Relaxed structures: HfMoAs4

In HfMoAs4, every Mo atom was replaced by Cr or Nb. Each began in the structure of HfMoAs4, and the atoms and the lattice relaxed within its symmetry.

HfCrAs4 (Cm), held on the lattice of HfMoAs4, relaxed in PBEsol (VASP):
{"group": "Cm", "cell": {"a": 9.335, "b": 3.356, "c": 7.841, "beta": 119.03}, "sites": [["As", "2a", 0.1127, 0.5, 0.9268], ["As", "2a", 0.1334, 0, 0.5067], ["As", "2a", 0.3406, 0.5, 0.4464], ["As", "2a", 0.4113, 0, 0.1173], ["Cr", "2a", 0.1551, 0, 0.1972], ["Hf", "2a", 0.3469, 0.5, 0.8056]]}
